Computed properties of ReVB2 (Amm2)

This crystal was built from WCrB2 (Amm2) by replacing W by Re, then replacing Cr by V.

Method
Structure relaxed by r2SCAN in our DFT code. Also run on that structure: RPA@r2SCAN (VASP). Relaxed separately: the hybrid HSE06 (our DFT code) and PBEsol (our DFT code).

Computing times, on virtual CPUs of a shared AMD EPYC server
Method | k-points | One run
r2SCAN (our DFT code) | 13×14×14 | 82 s on 1 CPU
PBEsol (our DFT code) | 13×14×14 | 47 s on 1 CPU
r2SCAN+rVV10 (our DFT code) | 13×14×14 | 39 s on 1 CPU
HSE06 (our DFT code) | 11×11×11 | 40 s on 4 CPUs
HSEsol (our DFT code) | 11×11×11 | 39 s on 4 CPUs
RPA@r2SCAN (VASP) | n/a | not given
PBEsol+DMFT (w2dynamics) | 16×16×16 | not given
One run is the wall time to compute the 4-atom cell from scratch, at fixed geometry with those k-points, plus any analysis of its bands, orbitals and charges, which differs between methods. The RPA's time for a cell covers about twenty starts of its program, on the primitive cell and several k-meshes, which count as one run. DMFT's k-points and times are for primitive cells, which can have fewer atoms, and one run covers its bands and all the iterations of its loop.

The RPA's numerical error is about 5 meV per atom in a crystal with a clear gap and 15 in one without, or at times three times that, so it doesn't resolve smaller differences. HSE06 tends to make a metal's bands too wide and its moments too large, so a GGA is often nearer to measurement. The density of states is a broadened average over interpolated bands, and can be 20% or more from the value at the Fermi level itself.

Structure
The crystal is orthorhombic (Amm2). Its primitive cell in JSON:
{"lattice_angstrom": [[3.0044, 0.0, 0.0], [0.0, 1.528, 4.0952], [0.0, -1.528, 4.0952]], "species": ["B", "B", "V", "Re"], "fractional": [[0.0, 0.2848, 0.2848], [0.5, 0.4096, 0.4096], [0.5, 0.7107, 0.7107], [0.0, 0.0001, 0.0001]]}

Properties
Property | r2SCAN | HSE06 | PBEsol | RPA@r2SCAN
Formation energy (eV/atom) | −0.617 | −0.669 | −0.623 | −0.551
Volume per atom (Å³) | 9.40 | 9.28 | 9.31 | n/a
Bulk modulus (GPa) | n/a | 354 | 341 | n/a
Density of states at E_F (states/eV per atom) | 0.46 | 0.36 | 0.50 | n/a
Shear modulus (GPa) | n/a | 233 | 215 | n/a
Debye temperature from elasticity (K) | n/a | 704 | 678 | n/a
Highest phonon at Γ (cm⁻¹) | 745 | 757 | 748 | n/a

It has no band gap in r2SCAN, and the states at the Fermi level are mainly V d and Re d. It has none in HSE06 or HSEsol either. Dynamical mean-field theory (PBEsol+DMFT in w2dynamics; U = 4.9 eV and J = 0.64 eV on V d) describes the paramagnet at 600 K. Such results depend on U and J. The paramagnet is a Fermi liquid. It has a mass enhancement of 1.1 and no large unscreened d moment.

Stability
At 0 K, r2SCAN finds no imaginary vibration at the zone centre.